Relaxed structures: Na3Ag2Cl5

Films of Na3Ag2Cl5 with (100) faces were cut to different thicknesses. Each has the bulk's composition, and bare surfaces. Indices refer to the conventional cell of the ordered crystal (C2/m). On the cubic axes of the simpler crystal in which Na and Ag aren't told apart, (100) is of the type {211}. The in-plane lattice was held at the bulk's, and all atoms relaxed.

The (100) surface of Na3Ag2Cl5 (C2/m), 5.7 Å film, relaxed in PBE (GPAW):
10
Lattice="9.791 0 0 0 4.027 0 0 0 17.5893" pbc="T T F"
Cl 0.13 2.013 6.873
Cl 6.679 0 6.981
Na 1.635 0 7.323
Ag 5.336 2.013 7.428
Cl 3.212 2.013 8.795
Na 8.108 2.013 8.795
Ag 1.088 2.013 10.161
Na 4.789 0 10.267
Cl 9.536 0 10.608
Cl 6.294 2.013 10.716

The (100) surface of Na3Ag2Cl5 (C2/m), 11.5 Å film, relaxed in PBE (GPAW):
20
Lattice="9.791 0 0 0 4.027 0 0 0 23.3149" pbc="T T F"
Cl 0.252 2.013 6.429
Cl 6.701 0 7.312
Ag 5.224 2.013 7.301
Na 1.522 0 7.405
Na 8.439 2.013 8.494
Cl 3.213 2.013 8.776
Cl 0.055 0 9.974
Na 4.779 0 10.026
Cl 6.48 2.013 10.987
Ag 1.511 2.013 11.199
Ag 8.125 0 12.116
Cl 3.156 0 12.328
Na 4.857 2.013 13.289
Cl 9.581 2.013 13.341
Cl 6.423 0 14.539
Na 1.197 0 14.821
Na 8.114 2.013 15.91
Ag 4.411 0 16.014
Cl 2.935 2.013 16.003
Cl 9.384 0 16.886

The (100) surface of Na3Ag2Cl5 (C2/m), 17.2 Å film, relaxed in PBE (GPAW):
30
Lattice="9.791 0 0 0 4.027 0 0 0 29.0406" pbc="T T F"
Cl 0.094 2.013 6.518
Ag 5.156 2.013 7.193
Cl 6.623 0 7.39
Na 1.405 0 7.452
Na 8.333 2.013 8.627
Cl 3.158 2.013 8.699
Na 4.81 0 9.927
Cl 9.77 0 10.074
Cl 6.461 2.013 10.981
Ag 1.516 2.013 11.143
Cl 3.172 0 12.182
Ag 8.049 0 12.22
Na 4.844 2.013 13.335
Cl 9.65 2.013 13.424
Na 1.528 0 14.52
Cl 6.424 0 14.52
Cl 3.198 2.013 15.616
Na 8.004 2.013 15.706
Ag 4.799 0 16.82
Cl 9.676 0 16.858
Ag 1.541 2.013 17.897
Cl 6.387 2.013 18.059
Cl 3.078 0 18.966
Na 8.038 0 19.113
Cl 9.69 2.013 20.341
Na 4.515 2.013 20.413
Na 1.652 0 21.589
Cl 6.225 0 21.651
Ag 7.692 2.013 21.848
Cl 2.963 2.013 22.523

The (100) surface of Na3Ag2Cl5 (C2/m), 22.9 Å film, relaxed in PBE (GPAW):
40
Lattice="9.791 0 0 0 4.027 0 0 0 34.7662" pbc="T T F"
Cl 0.085 2.013 6.512
Ag 5.136 2.013 7.198
Na 1.393 0 7.445
Cl 6.605 0 7.354
Na 8.312 2.013 8.611
Cl 3.138 2.013 8.707
Na 4.797 0 9.926
Cl 9.756 0 10.069
Cl 6.449 2.013 10.942
Ag 1.516 2.013 11.132
Cl 3.177 0 12.198
Ag 8.05 0 12.192
Na 4.848 2.013 13.324
Cl 9.694 2.013 13.413
Cl 6.456 0 14.443
Na 1.536 0 14.526
Na 8.032 2.013 15.648
Cl 3.206 2.013 15.675
Ag 4.78 0 16.796
Cl 9.689 0 16.852
Cl 6.371 2.013 17.914
Ag 1.489 2.013 17.971
Cl 3.063 0 19.091
Na 8.028 0 19.118
Na 4.733 2.013 20.24
Cl 9.604 2.013 20.323
Na 1.421 0 21.442
Cl 6.366 0 21.353
Cl 3.092 2.013 22.568
Ag 8.01 2.013 22.574
Ag 4.753 0 23.634
Cl 9.611 0 23.824
Cl 6.304 2.013 24.697
Na 1.472 2.013 24.84
Cl 3.131 0 26.059
Na 7.748 0 26.155
Na 4.876 2.013 27.321
Cl 9.455 2.013 27.412
Ag 1.133 0 27.568
Cl 6.184 0 28.254
